Relaxed structures: CeCo2P2

One point defect at a time was put into CeCo2P2: Co vacancy; Ce vacancy. The perfect cell has 25 atoms. Its lattice was held, and the atoms relaxed.

CeCo2P2 (I4/mmm), spin-polarized, relaxed in PBEsol:
{"group": "I4/mmm", "cell": {"a": 3.835, "c": 9.414}, "sites": [["Ce", "2a", 0, 0, 0], ["Co", "4d", 0, 0.5, 0.25], ["P", "4e", 0, 0, 0.3718]]}

A neutral Co vacancy in CeCo2P2 (I4/mmm), 25-atom cell, spin-polarized, relaxed in PBEsol:
{"group": "I-4", "cell": {"a": 8.575, "c": 9.414}, "sites": [["Ce", "2b", 0, 0, 0.5], ["Ce", "8g", 0.0989, 0.6963, 0.9962], ["Co", "2c", 0, 0.5, 0.25], ["Co", "8g", 0.1014, 0.1964, 0.7525], ["Co", "8g", 0.1028, 0.1992, 0.25], ["P", "4e", 0, 0, 0.1275], ["P", "8g", 0.0955, 0.6927, 0.6337], ["P", "8g", 0.0995, 0.7015, 0.3715]]}

A neutral Ce vacancy in CeCo2P2 (I4/mmm), 25-atom cell, spin-polarized, relaxed in PBEsol:
{"group": "I4/m", "cell": {"a": 8.575, "c": 9.414}, "sites": [["Ce", "8h", 0.1009, 0.6978, 0.5], ["Co", "4d", 0, 0.5, 0.25], ["Co", "16i", 0.1004, 0.2011, 0.25], ["P", "4e", 0, 0, 0.3713], ["P", "16i", 0.0996, 0.7027, 0.129]]}
